Relaxed structures: GaAl3P3As

Films of GaAl3P3As with (11-20) faces were cut to different thicknesses. Each has the bulk's composition, and bare surfaces. Indices refer to the conventional cell of the ordered crystal (P3m1). The in-plane lattice was held at the bulk's, and all atoms relaxed.

GaAl3P3As (P3m1), relaxed in HSE06:
{"group": "P3m1", "cell": {"a": 3.898, "c": 12.818}, "sites": [["Al", "1a", 0, 0, 0.2445], ["Al", "1c", "2/3", "1/3", 0.5053], ["Al", "1c", "2/3", "1/3", 0.9984], ["As", "1a", 0, 0, 0.4365], ["Ga", "1a", 0, 0, 0.7523], ["P", "1a", 0, 0, 0.938], ["P", "1c", "2/3", "1/3", 0.1841], ["P", "1c", "2/3", "1/3", 0.6908]]}

The (11-20) surface of GaAl3P3As (P3m1), 3.9 Å film, relaxed in HSE06:
16
Lattice="12.8183 0 0 0 6.7515 0 0 0 14.9445" pbc="T T F"
As 7.328 3.378 6.191
P 0.915 3.461 6.37
P 4.118 5.565 6.386
P 10.548 5.605 6.374
Al 9.522 3.692 7.136
Ga 3.074 3.661 7.155
Al 6.274 5.294 7.178
Al 12.699 5.352 7.17
Ga 3.074 0.286 7.79
Al 9.522 0.316 7.808
Al 6.274 1.918 7.767
Al 12.699 1.976 7.775
P 0.915 0.086 8.575
P 4.118 2.189 8.559
P 10.548 2.23 8.571
As 7.328 0.002 8.753

The (11-20) surface of GaAl3P3As (P3m1), 3.9 Å film, relaxed in PBEsol:
16
Lattice="12.796 0 0 0 6.736 0 0 0 14.9445" pbc="T T F"
As 7.32 3.372 6.17
P 0.917 3.461 6.349
P 10.531 5.599 6.348
P 4.109 5.541 6.385
Al 9.504 3.691 7.148
Ga 3.063 3.643 7.162
Al 6.264 5.273 7.198
Al 12.675 5.345 7.18
Al 6.264 1.905 7.747
Ga 3.063 0.275 7.783
Al 9.504 0.323 7.797
Al 12.675 1.977 7.765
P 0.917 0.093 8.595
P 4.109 2.173 8.56
P 10.531 2.231 8.596
As 7.32 0.004 8.775

The (11-20) surface of GaAl3P3As (P3m1), 3.9 Å film, relaxed in r2SCAN:
16
Lattice="12.8223 0 0 0 6.7462 0 0 0 14.9445" pbc="T T F"
As 7.331 3.377 6.201
P 0.919 3.458 6.374
P 4.114 5.558 6.4
P 10.554 5.604 6.377
Al 9.526 3.689 7.133
Ga 3.071 3.655 7.152
Al 6.274 5.29 7.178
Al 12.706 5.349 7.165
Ga 3.071 0.282 7.792
Al 9.526 0.316 7.812
Al 6.274 1.917 7.766
Al 12.706 1.976 7.78
P 4.114 2.184 8.545
P 0.919 0.085 8.571
P 10.554 2.231 8.567
As 7.331 0.004 8.744

The (11-20) surface of GaAl3P3As (P3m1), 5.8 Å film, relaxed in HSE06:
24
Lattice="12.8183 0 0 0 6.7515 0 0 0 16.8891" pbc="T T F"
As 7.241 3.2 6.215
P 4.007 5.737 6.349
P 0.836 3.268 6.363
P 10.493 5.748 6.357
Al 6.221 5.276 6.822
Ga 3.035 3.712 6.873
Al 9.5 3.729 6.859
Al 12.688 5.295 6.878
P 0.881 0.015 8.445
As 7.312 0 8.445
P 4.074 2.249 8.445
Al 0.133 2.325 8.445
Al 6.502 2.349 8.445
P 10.517 2.27 8.445
Ga 3.322 6.69 8.445
Al 9.83 6.695 8.445
Ga 3.035 3.712 10.016
Al 9.5 3.729 10.03
Al 12.688 5.295 10.011
Al 6.221 5.276 10.067
P 0.836 3.268 10.526
P 4.007 5.737 10.54
P 10.493 5.748 10.532
As 7.241 3.2 10.674

The (11-20) surface of GaAl3P3As (P3m1), 5.8 Å film, relaxed in PBEsol:
24
Lattice="12.796 0 0 0 6.736 0 0 0 16.8891" pbc="T T F"
As 7.224 3.181 6.203
P 3.989 5.727 6.347
P 10.474 5.746 6.341
P 0.84 3.251 6.35
Al 6.205 5.254 6.842
Ga 3.024 3.709 6.895
Al 9.475 3.732 6.874
Al 12.665 5.276 6.893
P 0.889 0.024 8.445
As 7.311 0.008 8.445
P 4.07 2.233 8.445
Al 0.142 2.335 8.445
P 10.507 2.262 8.445
Al 6.497 2.36 8.445
Ga 3.317 6.662 8.445
Al 9.829 6.668 8.445
Ga 3.024 3.709 9.994
Al 9.475 3.732 10.015
Al 6.205 5.254 10.047
Al 12.665 5.276 9.996
P 0.84 3.251 10.539
P 3.989 5.727 10.542
P 10.474 5.746 10.548
As 7.224 3.181 10.686

The (11-20) surface of GaAl3P3As (P3m1), 5.8 Å film, relaxed in r2SCAN:
24
Lattice="12.8223 0 0 0 6.7462 0 0 0 16.8891" pbc="T T F"
As 7.243 3.202 6.221
P 0.844 3.27 6.366
P 4.005 5.728 6.356
P 10.498 5.739 6.36
Al 6.223 5.277 6.817
Ga 3.035 3.708 6.878
Al 9.504 3.719 6.853
Al 12.696 5.298 6.872
P 0.885 0.016 8.445
As 7.312 0.001 8.445
P 4.073 2.243 8.445
Al 0.132 2.322 8.445
Al 6.499 2.342 8.445
P 10.521 2.266 8.445
Ga 3.316 6.685 8.445
Al 9.826 6.691 8.445
Ga 3.035 3.708 10.011
Al 9.504 3.719 10.036
Al 12.696 5.298 10.017
Al 6.223 5.277 10.072
P 0.844 3.27 10.523
P 4.005 5.728 10.534
P 10.498 5.739 10.529
As 7.243 3.202 10.668

The (11-20) surface of GaAl3P3As (P3m1), 7.8 Å film, relaxed in HSE06:
32
Lattice="12.8183 0 0 0 6.7515 0 0 0 18.8336" pbc="T T F"
As 7.236 3.238 6.156
P 0.823 3.304 6.36
P 3.999 5.702 6.37
P 10.478 5.713 6.369
Al 6.194 5.248 6.92
Ga 2.996 3.719 6.974
Al 9.451 3.738 6.962
Al 12.646 5.277 6.999
Al 6.449 2.3 8.286
Al 0.098 2.286 8.351
Ga 3.277 6.729 8.37
Al 9.775 6.735 8.36
P 0.866 0.016 8.477
As 7.287 0 8.468
P 4.052 2.246 8.452
P 10.51 2.262 8.455
P 0.866 3.392 10.356
As 7.287 3.376 10.366
P 4.052 5.622 10.381
P 10.51 5.638 10.379
Ga 3.277 3.353 10.464
Al 9.775 3.359 10.473
Al 0.098 5.662 10.483
Al 6.449 5.675 10.548
Al 12.646 1.901 11.835
Ga 2.996 0.343 11.86
Al 9.451 0.363 11.871
Al 6.194 1.872 11.914
P 3.999 2.326 12.464
P 10.478 2.337 12.464
P 0.823 6.68 12.473
As 7.236 6.614 12.678

The (11-20) surface of GaAl3P3As (P3m1), 7.8 Å film, relaxed in PBEsol:
32
Lattice="12.796 0 0 0 6.736 0 0 0 18.8336" pbc="T T F"
As 7.219 3.223 6.14
P 0.825 3.292 6.349
P 3.986 5.691 6.384
P 10.456 5.709 6.358
Ga 2.982 3.716 7
Al 9.419 3.744 6.988
Al 6.177 5.218 6.957
Al 12.616 5.254 7.025
Al 6.44 2.302 8.28
Al 0.107 2.288 8.35
Ga 3.272 6.707 8.385
Al 9.769 6.715 8.363
P 0.873 0.022 8.483
As 7.283 0.006 8.479
P 4.045 2.234 8.453
P 10.5 2.256 8.455
Ga 3.272 3.339 10.449
P 0.873 3.39 10.35
As 7.283 3.374 10.355
P 4.045 5.602 10.381
P 10.5 5.624 10.378
Al 9.769 3.347 10.47
Al 0.107 5.656 10.483
Al 6.44 5.67 10.554
Ga 2.982 0.348 11.833
Al 9.419 0.376 11.846
Al 12.616 1.886 11.808
Al 6.177 1.85 11.876
P 3.986 2.323 12.45
P 10.456 2.341 12.476
P 0.825 6.66 12.485
As 7.219 6.591 12.693

The (11-20) surface of GaAl3P3As (P3m1), 7.8 Å film, relaxed in r2SCAN:
32
Lattice="12.8223 0 0 0 6.7462 0 0 0 18.8336" pbc="T T F"
As 7.238 3.238 6.165
P 0.832 3.304 6.366
P 3.997 5.694 6.383
P 10.485 5.707 6.372
Al 9.459 3.729 6.949
Al 6.198 5.25 6.912
Ga 2.999 3.712 6.977
Al 12.658 5.281 6.985
Al 6.447 2.296 8.289
Al 0.096 2.283 8.352
Ga 3.271 6.724 8.376
Al 9.771 6.73 8.36
P 0.867 0.016 8.474
As 7.287 0 8.463
P 4.051 2.242 8.451
P 10.512 2.261 8.451
P 0.867 3.389 10.359
As 7.287 3.373 10.37
P 4.051 5.615 10.383
P 10.512 5.634 10.382
Ga 3.271 3.351 10.457
Al 9.771 3.357 10.473
Al 0.096 5.656 10.481
Al 6.447 5.669 10.544
Al 12.658 1.908 11.849
Ga 2.999 0.339 11.856
Al 9.459 0.356 11.885
Al 6.198 1.877 11.922
P 3.997 2.321 12.451
P 10.485 2.334 12.462
P 0.832 6.677 12.468
As 7.238 6.611 12.669

The (11-20) surface of GaAl3P3As (P3m1), 9.7 Å film, relaxed in HSE06:
40
Lattice="12.8183 0 0 0 6.7515 0 0 0 20.7782" pbc="T T F"
As 7.219 3.222 6.167
P 0.804 3.29 6.385
P 3.972 5.707 6.374
P 10.463 5.717 6.38
Al 9.435 3.74 6.949
Al 6.175 5.246 6.872
Ga 2.977 3.722 6.969
Al 12.631 5.272 6.983
Al 6.436 2.304 8.313
P 0.858 0.025 8.444
As 7.283 0.012 8.385
P 4.041 2.236 8.439
Al 0.083 2.288 8.392
P 10.499 2.252 8.433
Ga 3.262 6.722 8.394
Al 9.764 6.729 8.385
P 0.849 3.369 10.389
Ga 3.251 3.374 10.389
As 7.261 3.358 10.389
Al 9.741 3.382 10.389
Al 0.085 5.64 10.389
P 4.024 5.642 10.389
P 10.506 5.649 10.389
Al 6.412 5.652 10.389
P 0.858 0.025 12.334
P 4.041 2.236 12.339
P 10.499 2.252 12.345
As 7.283 0.012 12.393
Al 0.083 2.288 12.386
Ga 3.262 6.722 12.384
Al 9.764 6.729 12.394
Al 6.436 2.304 12.465
Ga 2.977 3.722 13.809
Al 9.435 3.74 13.829
Al 12.631 5.272 13.795
Al 6.175 5.246 13.906
P 0.804 3.29 14.393
P 3.972 5.707 14.404
P 10.463 5.717 14.398
As 7.219 3.222 14.611

The (11-20) surface of GaAl3P3As (P3m1), 9.7 Å film, relaxed in PBEsol:
40
Lattice="12.796 0 0 0 6.736 0 0 0 20.7782" pbc="T T F"
As 7.2 3.203 6.158
P 0.807 3.274 6.378
P 3.956 5.697 6.387
P 10.44 5.713 6.369
Al 6.155 5.216 6.906
Ga 2.962 3.721 7.004
Al 9.401 3.747 6.977
Al 12.6 5.247 7.009
Al 6.425 2.307 8.316
P 0.865 0.031 8.446
As 7.278 0.018 8.386
P 4.032 2.224 8.448
P 10.487 2.246 8.433
Al 0.091 2.291 8.396
Ga 3.256 6.701 8.407
Al 9.757 6.709 8.388
P 0.858 3.365 10.389
Ga 3.248 3.366 10.389
As 7.254 3.354 10.389
Al 9.731 3.371 10.389
Al 0.094 5.632 10.389
P 4.017 5.626 10.389
Al 6.404 5.647 10.389
P 10.496 5.634 10.389
P 0.865 0.031 12.332
P 4.032 2.224 12.33
P 10.487 2.246 12.345
As 7.278 0.018 12.392
Al 0.091 2.291 12.383
Ga 3.256 6.701 12.371
Al 9.757 6.709 12.39
Al 6.425 2.307 12.462
Ga 2.962 3.721 13.774
Al 9.401 3.747 13.801
Al 12.6 5.247 13.769
Al 6.155 5.216 13.872
P 0.807 3.274 14.4
P 3.956 5.697 14.391
P 10.44 5.713 14.409
As 7.2 3.203 14.62

The (11-20) surface of GaAl3P3As (P3m1), 9.7 Å film, relaxed in r2SCAN:
40
Lattice="12.8223 0 0 0 6.7462 0 0 0 20.7782" pbc="T T F"
As 7.222 3.223 6.175
P 0.815 3.29 6.389
P 3.972 5.699 6.387
P 10.47 5.711 6.381
Al 9.443 3.731 6.937
Al 6.179 5.248 6.868
Ga 2.98 3.716 6.976
Al 12.643 5.275 6.971
Al 6.434 2.3 8.316
P 0.86 0.025 8.444
As 7.283 0.013 8.385
P 4.04 2.231 8.443
Al 0.083 2.286 8.392
P 10.502 2.25 8.432
Ga 3.258 6.717 8.4
Al 9.762 6.724 8.383
P 0.85 3.366 10.389
Ga 3.246 3.372 10.389
As 7.261 3.355 10.389
Al 9.737 3.378 10.389
Al 0.081 5.636 10.389
P 4.024 5.636 10.389
Al 6.412 5.647 10.389
P 10.506 5.645 10.389
P 0.86 0.025 12.334
P 4.04 2.231 12.335
P 10.502 2.25 12.346
As 7.283 0.013 12.393
Al 0.083 2.286 12.387
Ga 3.258 6.717 12.378
Al 9.762 6.724 12.395
Al 6.434 2.3 12.462
Ga 2.98 3.716 13.802
Al 9.443 3.731 13.841
Al 12.643 5.275 13.807
Al 6.179 5.248 13.911
P 0.815 3.29 14.389
P 3.972 5.699 14.391
P 10.47 5.711 14.398
As 7.222 3.223 14.603
